Relaxed structures: SnSi2CGe2

In SnSi2CGe2, one C atom in 6 (3-fold site) was replaced by N or P. All runs used one cell of 36 atoms, in which the atoms and the lattice relaxed.

SnSi2CGe2 (P1), relaxed in r2SCAN:
36
Lattice="1.7284 -3.7513 -7.3833 8.3139 1.8756 0.0245 -1.7282 -7.5035 7.3838" pbc="T T T"
C 8.254 -1.876 -6.061
Ge 5.449 -3.751 -4.729
Sn 8.938 -1.875 -3.753
Ge 2.336 -5.627 -3.383
Ge 2.336 -1.875 -3.383
Sn 6.317 -7.503 -2.303
Sn 6.317 -3.752 -2.303
Sn 6.317 0 -2.303
C 7.486 -5.627 -1.906
C 7.486 -1.876 -1.907
Si 2.941 -9.38 -1.123
Si 2.941 -5.628 -1.124
Si 2.941 -1.876 -1.124
Ge 4.29 -7.504 -0.756
Ge 4.29 -3.752 -0.756
Ge 4.29 -0.001 -0.757
Si 7.993 -9.379 -0.018
Si 7.993 -5.628 -0.018
Si 7.993 -1.876 -0.018
Ge 1.078 -9.379 0.326
Ge 1.078 -5.627 0.326
Ge 1.078 -1.876 0.326
Si 5.569 -7.504 1.204
Si 5.569 -3.752 1.204
Si 5.569 -0.001 1.204
C 6.526 -5.628 1.323
C 6.525 -1.876 1.322
Si 2.301 -9.379 2.373
Si 2.301 -5.627 2.373
Si 2.301 -1.876 2.373
Ge 3.721 -7.503 2.655
Ge 3.721 -3.752 2.655
Sn 7.209 -5.627 3.631
Sn 7.209 -1.876 3.63
Ge 0.607 -5.627 4.001
C 5.758 -5.628 5.477

SnSi2CGe2 (P1), relaxed in PBEsol:
36
Lattice="1.7314 -3.7179 -7.3866 8.318 1.8582 0.0225 -1.7302 -7.4372 7.3876" pbc="T T T"
C 8.258 -1.859 -6.082
Ge 5.482 -3.718 -4.739
Sn 8.906 -1.861 -3.763
Ge 2.358 -5.578 -3.384
Ge 2.357 -1.859 -3.385
Sn 6.317 -7.438 -2.299
Sn 6.317 -3.719 -2.3
Sn 6.316 -0.001 -2.3
C 7.488 -5.578 -1.903
C 7.488 -1.86 -1.903
Si 2.926 -9.297 -1.113
Si 2.926 -5.579 -1.113
Si 2.926 -1.86 -1.114
Ge 4.292 -7.438 -0.743
Ge 4.291 -3.72 -0.744
Ge 4.291 -0.001 -0.744
Si 7.981 -9.296 -0.022
Si 7.98 -5.578 -0.022
Si 7.98 -1.86 -0.023
Ge 1.066 -9.295 0.335
Ge 1.065 -5.577 0.335
Ge 1.065 -1.858 0.334
Si 5.608 -7.437 1.201
Si 5.607 -3.719 1.201
Si 5.607 -0.001 1.2
C 6.527 -5.578 1.305
C 6.527 -1.859 1.305
Si 2.315 -9.296 2.365
Si 2.315 -5.578 2.364
Si 2.315 -1.859 2.364
Ge 3.752 -7.437 2.648
Ge 3.751 -3.718 2.648
Sn 7.176 -5.579 3.624
Sn 7.175 -1.861 3.624
Ge 0.627 -5.578 4.003
C 5.757 -5.579 5.484

N substituting for C (3-fold site) in SnSi2CGe2 (P1), 1 in 6, relaxed in r2SCAN:
36
Lattice="1.7215 -3.6857 -7.5067 8.2998 1.8449 0.0283 -1.7188 -7.3956 7.5194" pbc="T T T"
Ge 5.531 -3.618 -4.778
Sn 8.97 -5.462 -3.757
Sn 8.613 -1.872 -3.609
Ge 2.402 -5.365 -3.369
Ge 2.354 -2.004 -3.384
Sn 6.309 -7.372 -2.387
Sn 6.289 -3.682 -2.274
Sn 6.271 -0.034 -2.339
C 7.5 -5.53 -1.915
C 7.418 -1.846 -1.668
Si 2.926 -9.244 -1.146
Si 2.942 -5.526 -1.094
Si 2.923 -1.85 -1.108
Ge 4.301 -7.387 -0.785
Ge 4.304 -3.686 -0.684
Ge 4.288 -0.002 -0.736
Si 7.99 -5.549 -0.012
Si 7.958 -1.838 0.145
Ge 1.059 -9.27 0.313
Ge 1.091 -5.545 0.385
Ge 1.054 -1.804 0.357
N 6.437 -9.223 0.806
Si 5.611 -7.512 1.146
Si 5.626 0.133 1.197
C 6.542 -5.604 1.346
Si 5.576 -3.672 1.291
C 6.54 -1.788 1.483
Si 2.247 -9.278 2.417
Si 2.346 -5.591 2.418
Si 2.311 -1.763 2.411
Ge 3.776 -7.486 2.693
Ge 3.689 -3.671 2.7
Sn 7.23 -5.632 3.627
Ge 0.651 -5.579 4.071
C 5.78 -5.565 5.411
Si 6.199 -5.55 7.289

N substituting for C (3-fold site) in SnSi2CGe2 (P1), 1 in 6, relaxed in PBEsol:
36
Lattice="1.725 -3.6598 -7.4886 8.3009 1.8339 0.0237 -1.7255 -7.341 7.4992" pbc="T T T"
Ge 5.58 -3.581 -4.783
Sn 8.968 -5.377 -3.743
Sn 8.492 -1.851 -3.646
Ge 2.431 -5.212 -3.379
Ge 2.385 -2.094 -3.389
Sn 6.31 -7.315 -2.383
Sn 6.258 -3.662 -2.252
Sn 6.242 -0.024 -2.318
C 7.499 -5.483 -1.915
C 7.389 -1.83 -1.657
Si 2.911 -9.171 -1.151
Si 2.919 -5.475 -1.091
Si 2.909 -1.855 -1.104
Ge 4.292 -7.327 -0.776
Ge 4.263 -0.006 -0.708
Ge 4.302 -3.665 -0.622
Si 7.969 -5.51 -0.017
Si 7.936 -1.822 0.149
Ge 1.05 -9.202 0.305
Ge 1.073 -5.507 0.389
Ge 1.045 -1.792 0.355
N 6.449 -9.157 0.801
Si 5.649 -7.44 1.133
Si 5.677 0.109 1.183
C 6.537 -5.577 1.341
Si 5.637 -3.646 1.315
C 6.535 -1.756 1.49
Si 2.261 -9.213 2.383
Si 2.36 -5.553 2.396
Si 2.337 -1.733 2.377
Ge 3.801 -7.435 2.672
Ge 3.706 -3.64 2.678
Sn 7.225 -5.63 3.607
Ge 0.651 -5.541 4.043
C 5.776 -5.529 5.378
Si 6.193 -5.508 7.249

P substituting for C (3-fold site) in SnSi2CGe2 (P1), 1 in 6, relaxed in r2SCAN:
36
Lattice="1.7464 -3.8499 -7.4356 8.2765 1.9251 -0.0045 -1.7464 -7.7016 7.4367" pbc="T T T"
P 8.145 -1.926 -6.082
Ge 5.406 -3.907 -4.771
Sn 8.973 -1.919 -3.559
Ge 2.343 -1.903 -3.456
Ge 2.274 -5.821 -3.418
Sn 6.31 -7.695 -2.354
Sn 6.295 -3.86 -2.342
Sn 6.304 0.005 -2.338
C 7.443 -5.772 -1.94
C 7.42 -1.931 -1.891
Si 2.945 -5.785 -1.172
Si 2.949 -1.937 -1.189
Si 3.003 -9.606 -1.088
Ge 4.302 -7.659 -0.77
Ge 4.258 -3.857 -0.806
Ge 4.274 -0.037 -0.768
Si 7.957 -5.734 -0.062
Si 7.942 -1.965 -0.02
Ge 1.082 -9.585 0.301
Ge 1.092 -5.774 0.316
Ge 1.078 -1.966 0.288
Si 5.491 -7.311 1.215
Si 5.534 -3.847 1.18
Si 5.484 -0.393 1.21
C 6.49 -5.609 1.297
C 6.476 -2.09 1.322
Si 2.325 -9.637 2.35
Si 2.247 -5.75 2.416
Si 2.232 -1.937 2.392
Ge 3.668 -3.842 2.645
Ge 3.656 -7.65 2.67
Sn 7.224 -5.751 3.589
Sn 7.161 -1.965 3.678
Ge 0.586 -5.762 4.079
C 5.746 -5.774 5.383
Si 6.384 -5.776 7.191

P substituting for C (3-fold site) in SnSi2CGe2 (P1), 1 in 6, relaxed in PBEsol:
36
Lattice="1.7471 -3.8324 -7.4269 8.2606 1.9162 -0.009 -1.7468 -7.667 7.4282" pbc="T T T"
P 8.099 -1.919 -6.103
Ge 5.428 -3.888 -4.774
Sn 8.914 -1.909 -3.574
Ge 2.356 -1.903 -3.466
Ge 2.279 -5.792 -3.424
Sn 6.294 -7.662 -2.349
Sn 6.278 -3.84 -2.332
Sn 6.28 0.004 -2.329
C 7.426 -5.745 -1.94
C 7.399 -1.921 -1.883
Si 2.934 -5.763 -1.173
Si 2.919 -1.926 -1.186
Si 2.987 -9.561 -1.064
Ge 4.239 -3.835 -0.795
Ge 4.3 -7.625 -0.745
Ge 4.259 -0.04 -0.74
Si 7.931 -5.698 -0.067
Si 7.917 -1.964 -0.021
Ge 1.054 -9.542 0.308
Ge 1.092 -5.748 0.316
Ge 1.053 -1.957 0.291
Si 5.529 -7.261 1.22
Si 5.544 -3.828 1.174
Si 5.519 -0.406 1.212
C 6.49 -5.556 1.286
C 6.477 -2.103 1.315
Si 2.339 -9.595 2.329
Si 2.257 -5.726 2.405
Si 2.236 -1.923 2.375
Ge 3.676 -3.82 2.633
Ge 3.677 -7.618 2.656
Sn 7.19 -5.724 3.571
Sn 7.121 -1.966 3.667
Ge 0.608 -5.738 4.083
C 5.726 -5.749 5.36
Si 6.341 -5.751 7.171
